Relaxed structures: Ba2Pd4AuSn3

The amount of Si in Ba2Pd4AuSn3 was varied, by putting it in place of one Sn atom (5-fold site) in cells of 40 and 20 atoms. In each cell the atoms and the lattice relaxed.

Ba2Pd4AuSn3 (P-4m2), relaxed in PBEsol:
{"group": "P-4m2", "cell": {"a": 4.658, "c": 10.753}, "sites": [["Au", "1c", 0.5, 0.5, 0.5], ["Ba", "2g", 0, 0.5, 0.7447], ["Pd", "1a", 0, 0, 0], ["Pd", "1b", 0.5, 0.5, 0], ["Pd", "2g", 0, 0.5, 0.3664], ["Sn", "1d", 0, 0, 0.5], ["Sn", "2g", 0, 0.5, 0.1184]]}

Ba2Pd4AuSn3 (P-4m2), relaxed in HSE06:
{"group": "P-4m2", "cell": {"a": 4.734, "c": 10.783}, "sites": [["Au", "1c", 0.5, 0.5, 0.5], ["Ba", "2g", 0, 0.5, 0.7437], ["Pd", "1a", 0, 0, 0], ["Pd", "1b", 0.5, 0.5, 0], ["Pd", "2g", 0, 0.5, 0.3645], ["Sn", "1d", 0, 0, 0.5], ["Sn", "2g", 0, 0.5, 0.1141]]}

Ba2Pd4AuSn3 (P-4m2), relaxed in HISS:
{"group": "P-4m2", "cell": {"a": 4.73, "c": 10.765}, "sites": [["Au", "1c", 0.5, 0.5, 0.5], ["Ba", "2g", 0, 0.5, 0.7433], ["Pd", "1a", 0, 0, 0], ["Pd", "1b", 0.5, 0.5, 0], ["Pd", "2g", 0, 0.5, 0.3633], ["Sn", "1d", 0, 0, 0.5], ["Sn", "2g", 0, 0.5, 0.1128]]}

Si substituting for Sn (5-fold site) in Ba2Pd4AuSn3 (P-4m2), 8.33% Si, relaxed in r2SCAN:
40
Lattice="0.0034 -9.3916 0 -9.3803 0.0034 0 4.6884 4.6941 -10.7917" pbc="T T T"
Pd -4.684 -4.693 -10.789
Pd 4.686 -0.002 -10.789
Pd -2.354 2.343 -10.782
Pd 2.353 2.353 -10.782
Sn -2.325 -4.682 -9.557
Sn 2.335 -4.675 -9.558
Sn -2.333 -0.021 -9.558
Sn 2.327 -0.013 -9.557
Ba -4.691 2.35 -8.063
Ba -4.689 -2.346 -8.008
Ba 0.001 -2.348 -8.034
Ba -0.001 2.348 -8.026
Pd -2.344 -4.707 -6.856
Pd 2.348 -4.706 -6.856
Pd -2.347 0.01 -6.856
Pd 2.346 0.011 -6.856
Au -6.906 -7.04 -5.353
Au -2.469 -7.044 -5.353
Sn -4.688 -4.76 -5.365
Sn 0.002 -4.699 -5.396
Au -7.03 -2.344 -5.399
Au -2.349 -2.348 -5.399
Sn -0.001 0.003 -5.396
Sn -4.69 0.068 -5.365
Pd 0.003 -7.044 -3.978
Pd 0.001 -2.348 -3.961
Pd -4.689 -2.346 -3.93
Pd -4.688 -7.042 -3.621
Ba -7.022 -4.701 -2.746
Ba -2.354 -4.702 -2.746
Ba -7.024 0.01 -2.746
Ba -2.356 0.009 -2.746
Sn 0.001 -2.348 -1.281
Si -4.688 -7.042 -1.233
Sn 0.003 -7.044 -1.23
Sn -4.689 -2.346 -1.203
Pd -4.683 -9.181 -0.116
Pd -6.828 -7.047 -0.114
Pd -2.547 -7.037 -0.114
Pd -4.692 -4.903 -0.116

Si substituting for Sn (5-fold site) in Ba2Pd4AuSn3 (P-4m2), 8.33% Si, relaxed in PBEsol:
40
Lattice="0.0017 -9.2577 0 -9.2486 0.0017 0 4.6234 4.628 -10.7448" pbc="T T T"
Pd 4.621 0.011 -10.741
Pd -2.337 2.312 -10.731
Pd 2.336 2.317 -10.731
Pd -4.621 4.618 -10.741
Sn -2.289 -4.61 -9.496
Sn 2.296 -4.605 -9.497
Sn -2.295 -0.023 -9.497
Sn 2.29 -0.019 -9.496
Ba -4.624 -2.314 -7.982
Ba 0 -2.314 -7.989
Ba -4.625 2.315 -8.02
Ba 0 2.314 -8.001
Pd -2.314 -4.639 -6.828
Pd 2.316 -4.639 -6.829
Pd -2.315 0.01 -6.829
Pd 2.315 0.01 -6.828
Sn 0.001 -4.641 -5.372
Au -6.917 -2.313 -5.374
Au -2.331 -2.314 -5.374
Sn 0 0.012 -5.372
Au -6.837 -6.941 -5.329
Au -2.409 -6.944 -5.329
Sn -4.623 -4.679 -5.34
Sn -4.624 0.052 -5.34
Pd 0 -2.314 -3.96
Pd 0.001 -6.943 -3.936
Pd -4.624 -2.314 -3.887
Pd -4.623 -6.942 -3.643
Ba -6.922 -4.636 -2.73
Ba -2.325 -4.636 -2.73
Ba -6.923 0.009 -2.73
Ba -2.326 0.009 -2.73
Si -4.623 -6.942 -1.264
Sn 0 -2.314 -1.313
Sn 0.001 -6.943 -1.231
Sn -4.624 -2.314 -1.198
Pd -4.62 -9.054 -0.12
Pd -6.742 -6.945 -0.121
Pd -2.504 -6.939 -0.121
Pd -4.626 -4.83 -0.12

Si substituting for Sn (5-fold site) in Ba2Pd4AuSn3 (P-4m2), 16.7% Si, relaxed in r2SCAN:
20
Lattice="4.7176 4.7258 0 -4.7176 4.7258 0 0 -4.7258 10.5254" pbc="T T T"
Sn -2.359 4.726 1.151
Sn 2.359 4.726 1.151
Ba 0 7.089 2.627
Ba 0 2.363 2.723
Pd -2.359 4.726 3.842
Pd 2.359 4.726 3.842
Sn 0 -0.059 5.293
Au -2.456 2.363 5.3
Au 2.456 2.363 5.3
Sn 0 4.785 5.293
Pd 0 2.363 6.668
Pd 0 -2.363 6.944
Ba -2.359 0 7.877
Ba 2.359 0 7.877
Si 0 -2.363 9.312
Sn 0 2.363 9.43
Pd 0 -4.496 10.417
Pd -2.129 -2.363 10.421
Pd 2.129 -2.363 10.421
Pd 0 -0.23 10.417

Si substituting for Sn (5-fold site) in Ba2Pd4AuSn3 (P-4m2), 16.7% Si, relaxed in PBEsol:
20
Lattice="4.6586 4.6658 0 -4.6582 4.6654 0 -0.0002 -4.6656 10.4492" pbc="T T T"
Sn -2.329 4.666 1.165
Sn 2.329 4.666 1.165
Ba 0 6.998 2.613
Ba 0 2.333 2.697
Pd -2.329 4.666 3.821
Pd 2.329 4.666 3.82
Sn 0 -0.047 5.258
Au -2.401 2.333 5.265
Au 2.401 2.333 5.265
Sn 0 4.713 5.258
Pd 0 2.333 6.639
Pd 0 -2.333 6.854
Ba -2.329 0 7.827
Ba 2.329 0 7.827
Si 0 -2.333 9.206
Sn 0 2.333 9.354
Pd 0 -4.443 10.335
Pd -2.104 -2.333 10.343
Pd 2.103 -2.333 10.343
Pd 0 -0.222 10.335

Si substituting for Sn (5-fold site) in Ba2Pd4AuSn3 (P-4m2), 16.7% Si, relaxed in HSE06:
20
Lattice="4.7253 4.7349 0 -4.7253 4.7349 0 0 -4.7349 10.5101" pbc="T T T"
Sn -2.363 4.735 1.12
Sn 2.363 4.735 1.12
Ba 0 7.102 2.633
Ba 0 2.367 2.712
Pd -2.363 4.735 3.812
Pd 2.363 4.735 3.812
Sn 0 -0.056 5.283
Au -2.468 2.367 5.294
Au 2.468 2.367 5.294
Sn 0 4.791 5.283
Pd 0 2.367 6.688
Pd 0 -2.367 6.972
Ba -2.363 0 7.86
Ba 2.363 0 7.86
Si 0 -2.367 9.337
Sn 0 2.367 9.452
Pd 0 -4.502 10.396
Pd -2.135 -2.367 10.4
Pd 2.135 -2.367 10.4
Pd 0 -0.233 10.396

Si substituting for Sn (5-fold site) in Ba2Pd4AuSn3 (P-4m2), 16.7% Si, relaxed in HISS:
20
Lattice="4.7182 4.7283 0 -4.7182 4.7283 0 0 -4.7283 10.5086" pbc="T T T"
Sn -2.359 4.728 1.108
Sn 2.359 4.728 1.108
Ba 0 7.092 2.621
Ba 0 2.364 2.723
Pd -2.359 4.728 3.798
Pd 2.359 4.728 3.798
Sn 0 -0.075 5.279
Au -2.498 2.364 5.291
Au 2.498 2.364 5.291
Sn 0 4.803 5.279
Pd 0 2.364 6.666
Pd 0 -2.364 7.023
Ba -2.359 0 7.852
Ba 2.359 0 7.852
Si 0 -2.364 9.379
Sn 0 2.364 9.445
Pd 0 -4.505 10.396
Pd -2.142 -2.364 10.4
Pd 2.142 -2.364 10.4
Pd 0 -0.223 10.396
